Relaxed structures: CuGaSSe

Films of CuGaSSe with (11-20) faces were cut to different thicknesses. Each has the bulk's composition, and bare surfaces. Indices refer to the conventional cell of the ordered crystal (P3m1). The in-plane lattice was held at the bulk's, and all atoms relaxed.

CuGaSSe (P3m1), relaxed in PBEsol (GPAW):
{"group": "P3m1", "cell": {"a": 3.867, "c": 6.321}, "sites": [["Cu", "1b", "1/3", "2/3", 0.9992], ["Ga", "1a", 0, 0, 0.5112], ["S", "1b", "1/3", "2/3", 0.3573], ["Se", "1a", 0, 0, 0.884]]}

The (11-20) surface of CuGaSSe (P3m1), 3.9 Å film, relaxed in PBEsol (GPAW):
8
Lattice="6.3208 0 0 0 6.6971 0 0 0 14.9267" pbc="T T F"
Se 0.817 3.269 6.07
S 4.162 1.161 6.73
Ga 2.909 3.03 7.025
Cu 0.002 1.47 7.327
Cu 0.002 4.819 7.6
Ga 2.909 6.378 7.902
S 4.162 4.51 8.197
Se 0.817 6.617 8.857

The (11-20) surface of CuGaSSe (P3m1), 5.8 Å film, relaxed in PBEsol (GPAW):
12
Lattice="6.3208 0 0 0 6.6971 0 0 0 16.8535" pbc="T T F"
Se 0.787 3.588 6.128
S 4.124 1.092 6.587
Ga 2.857 2.942 6.898
Cu 6.278 1.641 7.115
Cu 0.143 4.092 8.427
S 4.084 4.353 8.427
Se 0.802 6.554 8.427
Ga 3.191 6.657 8.427
Cu 6.278 1.641 9.739
Ga 2.857 2.942 9.955
S 4.124 1.092 10.267
Se 0.787 3.588 10.725

The (11-20) surface of CuGaSSe (P3m1), 7.7 Å film, relaxed in PBEsol (GPAW):
16
Lattice="6.3208 0 0 0 6.6971 0 0 0 18.7802" pbc="T T F"
Se 0.771 3.57 5.951
S 4.167 1.179 6.777
Ga 2.696 2.917 7.025
Cu 0.045 1.747 7.243
Cu 0.082 4.242 8.173
S 4.059 4.368 8.365
Ga 3.177 6.623 8.437
Se 0.783 6.608 8.506
Se 0.783 3.26 10.274
Ga 3.177 3.274 10.343
S 4.059 1.019 10.415
Cu 0.082 0.893 10.607
Cu 0.045 5.095 11.537
Ga 2.696 6.265 11.755
S 4.167 4.528 12.003
Se 0.771 0.221 12.829
